Computed properties of NaScC4 (C2)

NaScC4 was modelled from CsScC4 (C2; itself made from SrC2 by substitution) by replacing Cs by Na.

Structure relaxed by PBEsol in the program Quantum ESPRESSO. Also run on that structure: the hybrid HSE06 (VASP) and revTPSS (VASP). Relaxed separately: the machine-learned potential MACE-MPA-0.

Computing times, on virtual CPUs of a shared server
Method | k-points | One run
PBEsol (Quantum ESPRESSO) | 8×8×4 | 1.9 min on 1 CPU
revTPSS (VASP) | 8×8×4 | not given
HSE06 (VASP) | 5×5×2 | not given
MACE-MPA-0 | n/a | under 1 s on 1 CPU
One run is the wall time to compute the 6-atom cell from scratch, at fixed geometry with those k-points, plus any analysis of its bands, orbitals and charges, which differs between methods.

A machine-learned potential finds that this structure, once disturbed, distorts and gains at least 18 meV per atom. The formation energy's elemental references include diamond-cubic C.

The crystal is monoclinic (C2). Its primitive cell in extended XYZ format, in Å:
6
Lattice="2.9725 -2.2351 -0.0208 2.9725 2.2351 -0.0208 -2.0546 0 6.2002" pbc="T T T"
C 0.836 -0.532 1.097
C 3.055 -0.532 5.062
C -0.117 0.513 4.712
C 4.008 0.513 1.447
Sc 2.973 -0.926 -0.021
Na 1.945 0.963 3.079

Na has 8 C at 2.57 to 2.83 Å.

Band gap (eV): PBEsol gives 1.59, HSE06 gives 2.72, revTPSS gives 1.72
Formation energy (eV/atom): PBEsol gives 0.369, MACE-MPA-0 gives 0.236
Volume per atom (Å³): PBEsol gives 13.70, MACE-MPA-0 gives 14.07
Bulk modulus (GPa): MACE-MPA-0 gives 64
Harmonic-mean electron mass (m_e): PBEsol gives 0.719, revTPSS gives 0.706
Harmonic-mean hole mass (m_e): PBEsol gives 1.29, revTPSS gives 1.24

In PBEsol the gap is direct; the valence edge is mainly C p; the conduction edge is mainly Sc d and C p.

At 0 K, MACE-MPA-0 finds no imaginary vibration in a supercell of 48 atoms. In PBEsol it is unstable against its elements.